Relaxed structures: Ga7P3AsSb3

One point defect at a time was put into Ga7P3AsSb3: Ga vacancy (site 1 of 7); Ga vacancy (site 7 of 7); O interstitial. The perfect cell has 42 atoms. Its lattice was held, and the atoms relaxed.

Ga7P3AsSb3 (Cm), relaxed in r2SCAN:
{"group": "Cm", "cell": {"a": 7.079, "b": 4.087, "c": 23.515, "beta": 95.76}, "sites": [["As", "2a", 0.3173, 0.5, 0.4522], ["Ga", "2a", 0.0707, 0.5, 0.7121], ["Ga", "2a", 0.1393, 0, 0.4183], ["Ga", "2a", 0.2186, 0.5, 0.1558], ["Ga", "2a", 0.2897, 0, 0.869], ["Ga", "2a", 0.3521, 0.5, 0.5564], ["Ga", "2a", 0.429, 0, 0.2869], ["Ga", "2a", 0.4999, 0.5, 0.9996], ["P", "2a", 0.1057, 0, 0.3172], ["P", "2a", 0.3953, 0, 0.1857], ["P", "2a", 0.4664, 0.5, 0.8989], ["Sb", "2a", 0.0333, 0.5, 0.5999], ["Sb", "2a", 0.1809, 0.5, 0.0426], ["Sb", "2a", 0.2518, 0, 0.7554]]}

Ga7P3AsSb3 (Cm), relaxed in PBEsol:
{"group": "Cm", "cell": {"a": 7.058, "b": 4.075, "c": 23.448, "beta": 95.76}, "sites": [["As", "2a", 0.183, 0, 0.5484], ["Ga", "2a", 0.0001, 0, 0.0003], ["Ga", "2a", 0.071, 0.5, 0.713], ["Ga", "2a", 0.148, 0, 0.4441], ["Ga", "2a", 0.2101, 0.5, 0.1304], ["Ga", "2a", 0.2812, 0, 0.8437], ["Ga", "2a", 0.3609, 0.5, 0.5823], ["Ga", "2a", 0.4293, 0, 0.2879], ["P", "2a", 0.0336, 0, 0.1011], ["P", "2a", 0.1048, 0.5, 0.8144], ["P", "2a", 0.3944, 0.5, 0.6834], ["Sb", "2a", 0.248, 0.5, 0.2441], ["Sb", "2a", 0.3189, 0, 0.9569], ["Sb", "2a", 0.4666, 0, 0.4]]}

Ga7P3AsSb3 (Cm), relaxed in r2SCAN+D3(BJ):
{"group": "Cm", "cell": {"a": 7.043, "b": 4.066, "c": 23.402, "beta": 95.76}, "sites": [["As", "2a", 0.1828, 0, 0.5479], ["Ga", "2a", 0.0001, 0, 0.0005], ["Ga", "2a", 0.071, 0.5, 0.7131], ["Ga", "2a", 0.1479, 0, 0.4436], ["Ga", "2a", 0.2103, 0.5, 0.131], ["Ga", "2a", 0.2814, 0, 0.8441], ["Ga", "2a", 0.3607, 0.5, 0.5817], ["Ga", "2a", 0.4293, 0, 0.2879], ["P", "2a", 0.0337, 0, 0.1012], ["P", "2a", 0.1048, 0.5, 0.8144], ["P", "2a", 0.3943, 0.5, 0.6829], ["Sb", "2a", 0.2481, 0.5, 0.2445], ["Sb", "2a", 0.319, 0, 0.9572], ["Sb", "2a", 0.4667, 0, 0.4001]]}

A neutral Ga vacancy (site 1 of 7) in Ga7P3AsSb3 (Cm), 42-atom cell, relaxed in r2SCAN:
41
Lattice="0 -7.0795 0 -6.131 3.5397 0 2.0437 -1.1799 -23.3958" pbc="T T T"
P -4.086 2.359 -21.191
P 0.001 -4.72 -21.078
P -2.043 -1.181 -21.078
Ga -2.097 -3.572 -20.428
Ga 0.055 -0.032 -20.43
Ga -4.087 0.062 -20.428
Sb -2.041 -3.538 -17.727
Sb -4.088 -0.003 -17.727
Sb -0.002 0.001 -17.727
Ga -4.088 -2.365 -16.687
Ga 0.004 -2.357 -16.687
Ga -2.049 1.183 -16.688
Sb -4.087 -2.36 -14.053
Sb 0 -2.36 -14.053
Sb -2.046 1.181 -14.053
Ga -0.001 -4.721 -13.004
Ga -2.043 -1.178 -13.004
Ga -4.09 2.361 -13.002
As 0.001 -4.722 -10.565
As -2.041 -1.179 -10.565
As -4.088 2.36 -10.563
Ga -2.043 -3.54 -9.76
Ga -4.087 -0.001 -9.76
Ga 0 0 -9.747
P -2.044 -3.54 -7.401
P -4.087 0 -7.401
P 0 0 -7.382
Ga -4.079 -2.355 -6.667
Ga 0 -2.369 -6.667
Ga -2.052 1.185 -6.667
P -4.077 -2.354 -4.303
P 0 -2.371 -4.303
P -2.053 1.185 -4.304
Ga 0 -4.735 -3.565
Ga -2.03 -1.172 -3.565
Ga -4.1 2.367 -3.565
Sb -0.002 -5.113 -0.915
Sb -1.704 -0.982 -0.915
Sb -4.429 2.557 -0.914
Ga -2.044 -3.539 -0.071
Ga -4.088 0 -0.071

A neutral Ga vacancy (site 1 of 7) in Ga7P3AsSb3 (Cm), 42-atom cell, relaxed in PBEsol:
41
Lattice="0 -7.0578 0 -6.1122 3.5289 0 2.0374 -1.1763 -23.3293" pbc="T T T"
P -4.072 2.351 -21.239
P 0.002 -4.706 -21.03
P -2.036 -1.178 -21.03
Ga -2.097 -3.565 -20.405
Ga 0.063 -0.036 -20.407
Ga -4.073 0.069 -20.405
Sb -2.038 -3.529 -17.71
Sb -4.075 0 -17.71
Sb 0.001 -0.001 -17.709
Ga -4.075 -2.355 -16.655
Ga 0.002 -2.351 -16.655
Ga -2.041 1.178 -16.656
Sb -4.074 -2.351 -14.025
Sb -0.001 -2.354 -14.025
Sb -2.039 1.177 -14.026
Ga -0.001 -4.707 -12.962
Ga -2.036 -1.174 -12.962
Ga -4.078 2.354 -12.963
As 0.001 -4.708 -10.524
As -2.034 -1.176 -10.524
As -4.076 2.353 -10.524
Ga -2.037 -3.529 -9.717
Ga -4.074 -0.001 -9.717
Ga 0.001 0 -9.701
P -2.038 -3.529 -7.359
P -4.075 0 -7.359
P 0 0 -7.336
Ga 0 -2.363 -6.629
Ga -4.066 -2.347 -6.629
Ga -2.047 1.182 -6.629
P 0 -2.364 -4.266
P -4.065 -2.347 -4.266
P -2.047 1.182 -4.266
Ga 0 -4.721 -3.531
Ga -2.024 -1.168 -3.531
Ga -4.089 2.361 -3.532
Sb -0.002 -5.13 -0.884
Sb -1.671 -0.962 -0.884
Sb -4.442 2.565 -0.884
Ga -2.039 -3.528 -0.083
Ga -4.077 0 -0.083

A neutral Ga vacancy (site 1 of 7) in Ga7P3AsSb3 (Cm), 42-atom cell, relaxed in r2SCAN+D3(BJ):
41
Lattice="0 -7.0426 0 -6.0991 3.5213 0 2.033 -1.1738 -23.2841" pbc="T T T"
P -4.065 2.347 -21.111
P 0 -4.695 -20.979
P -2.033 -1.174 -20.979
Ga -2.088 -3.554 -20.339
Ga 0.056 -0.032 -20.34
Ga -4.066 0.064 -20.339
Sb -2.031 -3.519 -17.653
Sb -4.067 -0.002 -17.653
Sb -0.002 0.001 -17.652
Ga -4.067 -2.352 -16.61
Ga 0.003 -2.345 -16.61
Ga -2.039 1.177 -16.611
Sb -4.066 -2.348 -13.99
Sb 0 -2.348 -13.99
Sb -2.035 1.175 -13.99
Ga -0.001 -4.696 -12.941
Ga -2.032 -1.172 -12.941
Ga -4.069 2.349 -12.938
As 0.001 -4.698 -10.512
As -2.03 -1.173 -10.512
As -4.067 2.348 -10.511
Ga -2.032 -3.521 -9.711
Ga -4.065 -0.001 -9.711
Ga 0.001 0 -9.697
P -2.033 -3.521 -7.361
P -4.066 0 -7.361
P 0 0 -7.34
Ga 0 -2.358 -6.631
Ga -4.057 -2.343 -6.631
Ga -2.042 1.179 -6.631
P 0.001 -2.36 -4.276
P -4.055 -2.342 -4.276
P -2.043 1.179 -4.276
Ga 0 -4.71 -3.542
Ga -2.02 -1.166 -3.542
Ga -4.078 2.355 -3.542
Sb -0.001 -5.096 -0.904
Sb -1.687 -0.972 -0.904
Sb -4.414 2.548 -0.903
Ga -2.034 -3.52 -0.073
Ga -4.067 0 -0.073

A neutral Ga vacancy (site 7 of 7) in Ga7P3AsSb3 (Cm), 42-atom cell, relaxed in r2SCAN:
41
Lattice="0 -7.0795 0 -6.131 3.5397 0 2.0437 -1.1799 -23.3958" pbc="T T T"
Ga 0.008 -4.715 -23.295
Ga -2.051 -1.175 -23.296
Ga -4.087 2.35 -23.295
P -4.087 -4.66 -20.94
P -0.052 -4.75 -20.94
P -1.991 -1.21 -20.941
Ga -2.043 -3.54 -20.094
Ga 0 0 -20.094
Sb -4.086 -0.001 -19.797
Sb -2.043 -3.539 -17.45
Sb 0 -0.001 -17.45
Ga 0.54 -2.672 -16.782
Ga -4.089 -1.739 -16.783
Ga -2.582 0.871 -16.783
Sb -4.088 -2.35 -14.099
Sb 0.008 -2.364 -14.099
Sb -2.052 1.176 -14.099
Ga 0.016 -4.71 -13
Ga -2.061 -1.17 -13.001
Ga -4.088 2.341 -13
As -4.087 -4.71 -10.55
As -0.008 -4.725 -10.55
As -2.035 -1.185 -10.551
Ga -4.087 0 -9.762
Ga -2.043 -3.54 -9.744
Ga 0 -0.001 -9.744
P -2.044 -3.539 -7.369
P -4.088 0 -7.381
P 0 0 -7.369
Ga -4.088 -2.358 -6.659
Ga 0.001 -2.36 -6.658
Ga -2.045 1.18 -6.659
P -4.088 -2.359 -4.28
P 0.001 -2.36 -4.278
P -2.045 1.18 -4.28
Ga -4.087 -4.719 -3.57
Ga -0.001 -4.72 -3.57
Ga -2.044 -1.18 -3.57
Sb -4.083 -4.717 -0.909
Sb 0 -4.725 -0.909
Sb -2.048 -1.178 -0.91

A neutral Ga vacancy (site 7 of 7) in Ga7P3AsSb3 (Cm), 42-atom cell, relaxed in PBEsol:
41
Lattice="0 -7.0578 0 -6.1122 3.5289 0 2.0374 -1.1763 -23.3293" pbc="T T T"
Ga 0.013 -4.699 -23.19
Ga -2.048 -1.17 -23.191
Ga -4.074 2.338 -23.19
P -0.051 -4.735 -20.84
P -4.074 -4.646 -20.84
P -1.985 -1.207 -20.841
Ga -2.037 -3.529 -20.013
Ga 0 0 -20.013
Sb -4.073 -0.001 -19.655
Sb 0.001 -7.057 -17.375
Sb -2.038 -3.53 -17.375
Ga 0.565 -2.679 -16.81
Ga -4.074 -1.7 -16.811
Ga -2.602 0.849 -16.811
Sb 0.005 -2.356 -14.121
Sb -4.076 -2.344 -14.121
Sb -2.046 1.173 -14.121
Ga 0.017 -4.694 -12.982
Ga -2.057 -1.165 -12.982
Ga -4.076 2.332 -12.982
As -4.074 -4.695 -10.532
As -0.009 -4.711 -10.532
As -2.028 -1.182 -10.532
Ga -2.037 -3.529 -9.717
Ga -4.075 0 -9.739
Ga 0 -0.001 -9.717
P -4.076 0.001 -7.357
P -2.038 -3.528 -7.344
P -0.001 0 -7.344
Ga -4.076 -2.351 -6.637
Ga 0.001 -2.353 -6.635
Ga -2.039 1.176 -6.637
P -4.075 -2.351 -4.26
P 0.001 -2.353 -4.256
P -2.039 1.176 -4.26
Ga -4.074 -4.704 -3.558
Ga -0.001 -4.707 -3.558
Ga -2.038 -1.176 -3.558
Sb -4.066 -4.701 -0.895
Sb 0.001 -4.715 -0.895
Sb -2.043 -1.173 -0.896

A neutral Ga vacancy (site 7 of 7) in Ga7P3AsSb3 (Cm), 42-atom cell, relaxed in r2SCAN+D3(BJ):
41
Lattice="0 -7.0426 0 -6.0991 3.5213 0 2.033 -1.1738 -23.2841" pbc="T T T"
Ga 0.01 -4.69 -23.168
Ga -2.042 -1.169 -23.169
Ga -4.065 2.336 -23.168
P -0.05 -4.724 -20.822
P -4.066 -4.637 -20.822
P -1.982 -1.203 -20.823
Ga -2.033 -3.521 -19.987
Ga 0 0 -19.987
Sb -4.065 0 -19.646
Sb 0.001 -7.042 -17.357
Sb -2.033 -3.522 -17.357
Ga 0.547 -2.663 -16.725
Ga -4.065 -1.716 -16.725
Ga -2.58 0.857 -16.725
Sb 0.009 -2.353 -14.053
Sb -4.067 -2.336 -14.053
Sb -2.043 1.169 -14.053
Ga 0.014 -4.686 -12.951
Ga -2.048 -1.165 -12.951
Ga -4.067 2.331 -12.951
As -4.066 -4.685 -10.509
As -0.009 -4.701 -10.509
As -2.024 -1.179 -10.509
Ga -2.033 -3.521 -9.704
Ga -4.066 0 -9.725
Ga 0 -0.001 -9.704
P -4.067 0 -7.35
P -2.033 -3.521 -7.337
P -0.001 0 -7.337
Ga -4.067 -2.346 -6.63
Ga 0.001 -2.348 -6.629
Ga -2.035 1.173 -6.63
P -4.066 -2.346 -4.258
P 0.001 -2.348 -4.255
P -2.034 1.173 -4.258
Ga -4.065 -4.694 -3.546
Ga -0.001 -4.696 -3.546
Ga -2.034 -1.173 -3.547
Sb -4.06 -4.692 -0.899
Sb 0 -4.702 -0.899
Sb -2.037 -1.171 -0.899

A neutral O interstitial in Ga7P3AsSb3 (Cm), 42-atom cell, relaxed in r2SCAN:
43
Lattice="0 -7.0795 0 -6.131 3.5397 0 2.0437 -1.1799 -23.3958" pbc="T T T"
P -4.026 -4.626 -21.064
P 0 -4.292 -21.092
P -2.106 -1.086 -21.064
Ga -2.1 -3.341 -20.358
Ga -4.031 0.199 -20.358
O 0 -5.593 -20.194
Ga 0 -0.362 -20.15
Sb -2.015 -3.694 -17.71
Sb -4.117 -0.154 -17.71
Sb 0 -0.257 -17.535
Ga -4.064 -2.523 -16.7
Ga -2.068 1.017 -16.7
Ga 0 -2.593 -16.548
Sb -4.086 -2.463 -14.061
Sb -2.045 1.077 -14.061
Sb 0 -2.498 -13.956
Ga 0 -4.859 -12.994
Ga -2.057 -1.27 -13.024
Ga -4.074 2.27 -13.024
As 0.001 -4.805 -10.563
As -2.046 -1.248 -10.583
As -4.084 2.291 -10.583
Ga -2.043 -3.605 -9.791
Ga -4.086 -0.065 -9.79
Ga 0.001 -0.075 -9.781
P -2.043 -3.576 -7.427
P -4.088 -0.037 -7.426
P 0 -0.043 -7.42
Ga -4.087 -2.393 -6.722
Ga 0 -2.394 -6.717
Ga -2.044 1.148 -6.725
P -4.088 -2.366 -4.354
P 0.001 -2.367 -4.351
P -2.044 1.175 -4.358
Ga -0.002 -4.722 -3.665
Ga -2.044 -1.179 -3.676
Ga -4.085 2.358 -3.666
Sb -4.084 -4.671 -1.016
Sb -0.004 -4.671 -1.015
Sb -2.044 -1.126 -1.027
Ga 0 -7.028 -0.02
Ga -2.044 -3.478 -0.018
Ga -4.088 0.051 -0.021

A neutral O interstitial in Ga7P3AsSb3 (Cm), 42-atom cell, relaxed in PBEsol:
43
Lattice="0 -7.0578 0 -6.1122 3.5289 0 2.0374 -1.1763 -23.3293" pbc="T T T"
P -4.013 -4.584 -21.015
P -0.001 -4.265 -21.022
P -2.101 -1.054 -21.016
Ga -2.094 -3.303 -20.315
Ga -4.019 0.226 -20.315
O -0.001 -5.54 -20.068
Ga -0.001 -0.344 -20.102
Sb -2.005 -3.688 -17.678
Sb -4.107 -0.159 -17.677
Sb 0 -0.271 -17.489
Ga -4.049 -2.524 -16.658
Ga -2.064 1.005 -16.658
Ga 0 -2.605 -16.493
Sb -4.072 -2.451 -14.03
Sb -2.04 1.078 -14.03
Sb 0 -2.491 -13.912
Ga -2.053 -1.265 -12.974
Ga -4.06 2.264 -12.975
Ga 0 -4.854 -12.943
As 0.001 -4.793 -10.52
As -2.039 -1.246 -10.541
As -4.071 2.283 -10.542
Ga -2.037 -3.597 -9.749
Ga -4.073 -0.068 -9.749
Ga 0.001 -0.079 -9.738
P -2.036 -3.569 -7.393
P -4.076 -0.04 -7.394
P 0.001 -0.046 -7.386
Ga -4.074 -2.389 -6.713
Ga 0 -2.391 -6.707
Ga -2.038 1.139 -6.714
P -4.075 -2.362 -4.346
P 0.001 -2.364 -4.342
P -2.037 1.164 -4.348
Ga -0.003 -4.712 -3.669
Ga -2.038 -1.183 -3.671
Ga -4.072 2.347 -3.671
Sb -4.073 -4.658 -1.029
Sb -0.003 -4.659 -1.028
Sb -2.038 -1.14 -1.023
Ga -0.002 -7.009 -0.031
Ga -2.038 -3.49 -0.006
Ga -4.074 0.05 -0.032

A neutral O interstitial in Ga7P3AsSb3 (Cm), 42-atom cell, relaxed in r2SCAN+D3(BJ):
43
Lattice="0 -7.0426 0 -6.0991 3.5213 0 2.033 -1.1738 -23.2841" pbc="T T T"
P -4.005 -4.588 -20.965
P 0 -4.26 -20.987
P -2.095 -1.066 -20.965
Ga -2.09 -3.31 -20.263
Ga -4.009 0.211 -20.262
O 0 -5.547 -20.069
Ga 0 -0.353 -20.052
Sb -2.003 -3.68 -17.633
Sb -4.097 -0.159 -17.633
Sb 0 -0.266 -17.449
Ga -4.041 -2.515 -16.624
Ga -2.058 1.006 -16.624
Ga 0 -2.592 -16.464
Sb -4.064 -2.451 -13.999
Sb -2.035 1.07 -14
Sb 0 -2.488 -13.886
Ga -2.048 -1.263 -12.961
Ga -4.051 2.258 -12.961
Ga 0 -4.838 -12.93
As 0.001 -4.782 -10.51
As -2.035 -1.243 -10.532
As -4.062 2.279 -10.532
Ga -2.033 -3.587 -9.744
Ga -4.065 -0.066 -9.744
Ga 0.001 -0.076 -9.734
P -2.032 -3.558 -7.39
P -4.067 -0.037 -7.389
P 0 -0.043 -7.382
Ga -4.066 -2.381 -6.692
Ga 0 -2.383 -6.687
Ga -2.033 1.141 -6.695
P -4.066 -2.354 -4.333
P 0.001 -2.355 -4.33
P -2.033 1.167 -4.337
Ga -0.002 -4.698 -3.651
Ga -2.033 -1.174 -3.658
Ga -4.064 2.346 -3.652
Sb -4.064 -4.647 -1.017
Sb -0.002 -4.647 -1.016
Sb -2.033 -1.128 -1.022
Ga -0.001 -6.992 -0.021
Ga -2.033 -3.47 -0.011
Ga -4.065 0.051 -0.022
